Relaxed structures: In2GaP3

One point defect at a time was put into In2GaP3: Ga vacancy; In vacancy (site 1 of 2); P interstitial. The perfect cell has 24 atoms. Its lattice was held, and the atoms relaxed.

A neutral Ga vacancy in In2GaP3 (P3m1), 24-atom cell, relaxed in PBEsol:
{"group": "P3m1", "cell": {"a": 8.105, "c": 9.962}, "sites": [["Ga", "3d", 0.0051, 0.5025, 0.3342], ["In", "1b", "1/3", "2/3", 0.6631], ["In", "1c", "2/3", "1/3", 0.0035], ["In", "3d", 0.1656, 0.3313, 0.0176], ["In", "3d", 0.3142, 0.1571, 0.6545], ["P", "1a", 0, 0, 0.52], ["P", "1b", "1/3", "2/3", 0.9204], ["P", "1c", "2/3", "1/3", 0.2633], ["P", "3d", 0.165, 0.3299, 0.2733], ["P", "3d", 0.328, 0.164, 0.9133], ["P", "3d", 0.5012, 0.0024, 0.5724]]}

A neutral In vacancy (site 1 of 2) in In2GaP3 (P3m1), 24-atom cell, relaxed in PBEsol:
{"group": "P3m1", "cell": {"a": 8.105, "c": 9.962}, "sites": [["Ga", "1c", "2/3", "1/3", 0.3359], ["Ga", "3d", 0.1706, 0.3412, 0.3268], ["In", "1a", 0, 0, 0.6564], ["In", "3d", 0.0028, 0.5014, 0.6722], ["In", "3d", 0.3414, 0.1707, 0.0011], ["P", "1a", 0, 0, 0.9136], ["P", "1b", "1/3", "2/3", 0.2454], ["P", "1c", "2/3", "1/3", 0.5765], ["P", "3d", 0.0395, 0.5197, 0.9264], ["P", "3d", 0.169, 0.3381, 0.5674], ["P", "3d", 0.3334, 0.1667, 0.2611]]}

A neutral P interstitial in In2GaP3 (P3m1), 24-atom cell, spin-polarized, relaxed in PBEsol:
25
Lattice="8.105 0 0 -4.0525 7.0191 0 0 0 9.9616" pbc="T T T"
In -2.013 3.49 0.109
In 0.035 7.018 0.109
In 2.059 3.501 0.156
P 0.176 1.126 2.308
P 3.133 6.265 2.309
P -2.008 3.531 2.647
P -0.004 6.987 2.646
P 2.113 3.444 2.703
Ga 0.078 4.632 3.319
Ga 5.979 1.23 3.377
Ga 2.168 1.182 3.452
Ga 4.098 4.534 3.461
P -0.001 4.687 5.636
P 6.152 1.13 5.695
P 2.093 1.142 5.771
P 4.109 4.629 5.777
In 0.055 2.374 6.537
In 2.031 5.79 6.546
In 4.135 2.288 6.662
In -1.983 5.824 6.661
P 0.027 2.43 9.046
P 1.992 5.803 9.058
P 4.072 2.328 9.175
P -1.998 5.839 9.185
In 8.078 0.045 9.814
